Ti2GaN (R-3m)

The starting structure is a calculated one from the Alexandria database (agm003614521).

We optimised the atoms and lattice with plane-wave r2SCAN, keeping the symmetry. For comparison we relaxed it with the hybrid HSE06.

Computing times, on virtual CPUs of a shared AMD EPYC server
Method | k-points | One run
r2SCAN | 14×14×14 | 54 s on 1 CPU
r2SCAN+D3(BJ)-ATM | 14×14×14 | 39 s on 1 CPU
HISS | 11×11×11 | 31 s on 6 CPUs
HSE06 | 11×11×11 | 36 s on 6 CPUs
PBEsol+DMFT (w2dynamics) | 16×16×16 | not given
One run is the wall time to compute the 4-atom cell from scratch, at fixed geometry with those k-points, plus any analysis of its bands, orbitals and charges, which differs between methods. DMFT's k-points and times are for primitive cells, which can have fewer atoms, and one run covers its bands and all the iterations of its loop.

The plasma energy is the unscreened one, from the bands' slopes on the Fermi surface, which was sampled on a fine grid of its own, and not on the k-mesh. It is not the plasmon's energy, which is shifted by transitions between bands. Among metals that have been measured, Drude fits to optical data mostly come within 10% of such values for simple and noble metals. They are up to about 40% lower for transition metals and their compounds, and lower still for strongly correlated ones. The mean over directions is a root mean square. The resistivity is only the part that phonons cause in a perfect, ordered crystal, by the Boltzmann equation with harmonic phonons and no thermal expansion. In tests, half of 74 compounds measured 1.1 to 2 times r2SCAN's value, or 1.2 to 2.1 times PBEsol's, in part from their defects. A quarter measured more, carbides often several times as much, and a few about a third less than was computed. The mean over directions is the inverse of the mean conductivity, and is near a polycrystal's value. HSE06 tends to make a metal's bands too wide and its moments too large, so a GGA is often nearer to measurement.

The crystal is trigonal, R-3m (No. 166, hexagonal axes), with a = 2.992 Å, c = 20.007 Å. Its sites are N 3b (0, 0, 1/2); Ti 6c (0, 0, 0.2245); Ga 3a (0, 0, 0).

At 0 K, r2SCAN finds no imaginary vibration in a supercell of 500 atoms.

Property | Method and value
Formation energy (eV/atom) | r2SCAN gives −1.283, HSE06 gives −1.249
Volume per atom (Å³) | r2SCAN gives 12.93, HSE06 gives 12.79
Resistivity from phonons at 300 K (mean over directions), in μΩ cm | r2SCAN gives 23.8
Drude plasma energy (mean over directions), in eV | r2SCAN gives 3.79

It has no band gap in r2SCAN, and the states at the Fermi level are mainly Ti d. It has none in HISS or HSE06 either. Dynamical mean-field theory (PBEsol+DMFT in w2dynamics; U = 4.6 eV and J = 0.57 eV on Ti d; a static U of 6 eV on N p) describes the paramagnet at 600 K. Such results depend on U and J, and some true Mott insulators stay metals. The paramagnet is a Fermi liquid. It has a mass enhancement of 1.2 and no large unscreened d moment.

A sample of this composition has been made, with a cell that fits P63/mmc (quoted by Arusei et al., 2020).